Relaxed structures: Ir2InGa

Films of Ir2InGa with (110) faces were cut to different thicknesses. Each has the bulk's composition, and bare surfaces. The in-plane lattice was held at the bulk's, and all atoms relaxed.

Ir2InGa (P4/mmm), relaxed in r2SCAN+SOC:
{"group": "P4/mmm", "cell": {"a": 2.99, "c": 6.856}, "sites": [["Ga", "1d", 0.5, 0.5, 0.5], ["In", "1c", 0.5, 0.5, 0], ["Ir", "2g", 0, 0, 0.2777]]}

The (110) surface of Ir2InGa (P4/mmm), 6.3 Å film, relaxed in r2SCAN:
12
Lattice="6.866 0 0 0 4.2229 0 0 0 17.2104" pbc="T T F"
In 0 0 6.254
Ga 3.433 0 6.398
Ir 1.914 2.111 6.623
Ir 4.951 2.111 6.623
Ir 1.872 0 8.605
Ir 4.994 0 8.605
In 0 2.111 8.605
Ga 3.433 2.111 8.605
Ir 1.914 2.111 10.587
Ir 4.951 2.111 10.587
Ga 3.433 0 10.812
In 0 0 10.957

The (110) surface of Ir2InGa (P4/mmm), 6.3 Å film, relaxed in PBEsol:
12
Lattice="6.8402 0 0 0 4.2092 0 0 0 17.2104" pbc="T T F"
In 0 0 6.263
Ga 3.42 0 6.394
Ir 1.903 2.105 6.631
Ir 4.937 2.105 6.631
Ir 1.864 0 8.605
Ir 4.976 0 8.605
In 0 2.105 8.605
Ga 3.42 2.105 8.605
Ir 1.903 2.105 10.58
Ir 4.937 2.105 10.58
Ga 3.42 0 10.817
In 0 0 10.948

The (110) surface of Ir2InGa (P4/mmm), 6.3 Å film, relaxed in r2SCAN+SOC:
12
Lattice="6.8555 0 0 0 4.228 0 0 0 17.2104" pbc="T T F"
In 0 0 6.263
Ga 3.428 0 6.383
Ir 1.926 2.114 6.614
Ir 4.929 2.114 6.614
Ir 1.866 0 8.605
Ir 4.99 0 8.605
In 0 2.114 8.605
Ga 3.428 2.114 8.605
Ir 1.926 2.114 10.596
Ir 4.929 2.114 10.596
Ga 3.428 0 10.827
In 0 0 10.947

The (110) surface of Ir2InGa (P4/mmm), 8.4 Å film, relaxed in r2SCAN:
16
Lattice="6.866 0 0 0 4.2229 0 0 0 19.3156" pbc="T T F"
In 0 0 6.227
Ga 3.433 0 6.343
Ir 1.963 2.111 6.595
Ir 4.903 2.111 6.595
In 0 2.111 8.538
Ir 1.881 0 8.647
Ir 4.985 0 8.647
Ga 3.433 2.111 8.638
Ga 3.433 0 10.678
Ir 1.881 2.111 10.669
Ir 4.985 2.111 10.669
In 0 0 10.778
Ir 1.963 0 12.721
Ir 4.903 0 12.721
Ga 3.433 2.111 12.972
In 0 2.111 13.088

The (110) surface of Ir2InGa (P4/mmm), 8.4 Å film, relaxed in PBEsol:
16
Lattice="6.8402 0 0 0 4.2092 0 0 0 19.3156" pbc="T T F"
In 0 0 6.24
Ga 3.42 0 6.345
Ir 1.951 2.105 6.609
Ir 4.889 2.105 6.609
In 0 2.105 8.544
Ir 1.87 0 8.647
Ir 4.97 0 8.647
Ga 3.42 2.105 8.645
Ga 3.42 0 10.671
Ir 1.87 2.105 10.669
Ir 4.97 2.105 10.669
In 0 0 10.772
Ir 1.951 0 12.706
Ir 4.889 0 12.706
Ga 3.42 2.105 12.97
In 0 2.105 13.076

The (110) surface of Ir2InGa (P4/mmm), 8.4 Å film, relaxed in r2SCAN+SOC:
16
Lattice="6.8555 0 0 0 4.228 0 0 0 19.3156" pbc="T T F"
In 0 0 6.219
Ga 3.428 0 6.331
Ir 1.964 2.114 6.596
Ir 4.891 2.114 6.596
In 0 2.114 8.538
Ir 1.873 0 8.637
Ir 4.982 0 8.637
Ga 3.428 2.114 8.648
Ga 3.428 0 10.667
Ir 1.873 2.114 10.679
Ir 4.982 2.114 10.679
In 0 0 10.778
Ir 1.964 0 12.719
Ir 4.891 0 12.719
Ga 3.428 2.114 12.985
In 0 2.114 13.097

The (110) surface of Ir2InGa (P4/mmm), 10.5 Å film, relaxed in r2SCAN:
20
Lattice="6.866 0 0 0 4.2229 0 0 0 21.4207" pbc="T T F"
In 0 0 6.209
Ga 3.433 0 6.311
Ir 1.968 2.111 6.6
Ir 4.898 2.111 6.6
In 0 2.111 8.518
Ir 1.899 0 8.641
Ir 4.967 0 8.641
Ga 3.433 2.111 8.655
In 0 0 10.71
Ga 3.433 0 10.71
Ir 1.87 2.111 10.71
Ir 4.996 2.111 10.71
Ir 1.899 0 12.78
Ir 4.967 0 12.78
Ga 3.433 2.111 12.766
In 0 2.111 12.903
Ir 1.968 2.111 14.821
Ir 4.898 2.111 14.821
Ga 3.433 0 15.11
In 0 0 15.212

The (110) surface of Ir2InGa (P4/mmm), 10.5 Å film, relaxed in PBEsol:
20
Lattice="6.8402 0 0 0 4.2092 0 0 0 21.4207" pbc="T T F"
In 0 0 6.229
Ga 3.42 0 6.32
Ir 1.956 2.105 6.617
Ir 4.884 2.105 6.617
In 0 2.105 8.527
Ir 1.889 0 8.645
Ir 4.951 0 8.645
Ga 3.42 2.105 8.663
In 0 0 10.71
Ga 3.42 0 10.71
Ir 1.859 2.105 10.71
Ir 4.982 2.105 10.71
Ir 1.889 0 12.776
Ir 4.951 0 12.776
Ga 3.42 2.105 12.757
In 0 2.105 12.894
Ir 1.956 2.105 14.803
Ir 4.884 2.105 14.803
Ga 3.42 0 15.101
In 0 0 15.191

The (110) surface of Ir2InGa (P4/mmm), 10.5 Å film, relaxed in r2SCAN+SOC:
20
Lattice="6.8555 0 0 0 4.228 0 0 0 21.4207" pbc="T T F"
In 0 0 6.212
Ga 3.428 0 6.306
Ir 1.974 2.114 6.593
Ir 4.882 2.114 6.593
In 0 2.114 8.511
Ir 1.894 0 8.636
Ir 4.962 0 8.636
Ga 3.428 2.114 8.658
In 0 0 10.71
Ga 3.428 0 10.71
Ir 1.864 2.114 10.71
Ir 4.992 2.114 10.71
Ir 1.894 0 12.785
Ir 4.962 0 12.785
Ga 3.428 2.114 12.763
In 0 2.114 12.91
Ir 1.974 2.114 14.828
Ir 4.882 2.114 14.828
Ga 3.428 0 15.115
In 0 0 15.208

The (110) surface of Ir2InGa (P4/mmm), 12.6 Å film, relaxed in r2SCAN:
24
Lattice="6.866 0 0 0 4.2229 0 0 0 23.5259" pbc="T T F"
In 0 0 6.208
Ga 3.433 0 6.311
Ir 1.967 2.111 6.577
Ir 4.899 2.111 6.577
In 0 2.111 8.5
Ir 1.912 0 8.645
Ir 4.954 0 8.645
Ga 3.433 2.111 8.633
In 0 0 10.688
Ga 3.433 0 10.726
Ir 1.888 2.111 10.71
Ir 4.978 2.111 10.71
Ir 1.888 0 12.816
Ir 4.978 0 12.816
In 0 2.111 12.838
Ga 3.433 2.111 12.8
Ga 3.433 0 14.893
Ir 1.912 2.111 14.881
Ir 4.954 2.111 14.881
In 0 0 15.026
Ir 1.967 0 16.949
Ir 4.899 0 16.949
Ga 3.433 2.111 17.215
In 0 2.111 17.318

The (110) surface of Ir2InGa (P4/mmm), 12.6 Å film, relaxed in PBEsol:
24
Lattice="6.8402 0 0 0 4.2092 0 0 0 23.5259" pbc="T T F"
In 0 0 6.231
Ga 3.42 0 6.32
Ir 1.957 2.105 6.599
Ir 4.883 2.105 6.599
In 0 2.105 8.512
Ga 3.42 2.105 8.646
Ir 1.9 0 8.654
Ir 4.94 0 8.654
In 0 0 10.691
Ga 3.42 0 10.728
Ir 1.877 2.105 10.715
Ir 4.963 2.105 10.715
Ir 1.877 0 12.811
Ir 4.963 0 12.811
In 0 2.105 12.835
Ga 3.42 2.105 12.798
Ga 3.42 0 14.88
Ir 1.9 2.105 14.872
Ir 4.94 2.105 14.872
In 0 0 15.013
Ir 1.957 0 16.927
Ir 4.883 0 16.927
Ga 3.42 2.105 17.206
In 0 2.105 17.295

The (110) surface of Ir2InGa (P4/mmm), 12.6 Å film, relaxed in r2SCAN+SOC:
24
Lattice="6.8555 0 0 0 4.228 0 0 0 23.5259" pbc="T T F"
In 0 0 6.201
Ga 3.428 0 6.302
Ir 1.969 2.114 6.578
Ir 4.886 2.114 6.578
In 0 2.114 8.499
Ir 1.901 0 8.636
Ir 4.955 0 8.636
Ga 3.428 2.114 8.641
In 0 0 10.685
Ga 3.428 0 10.718
Ir 1.883 2.114 10.713
Ir 4.972 2.114 10.713
Ir 1.883 0 12.813
Ir 4.972 0 12.813
In 0 2.114 12.841
Ga 3.428 2.114 12.808
Ga 3.428 0 14.885
Ir 1.901 2.114 14.89
Ir 4.955 2.114 14.89
In 0 0 15.027
Ir 1.969 0 16.948
Ir 4.886 0 16.948
Ga 3.428 2.114 17.224
In 0 2.114 17.325
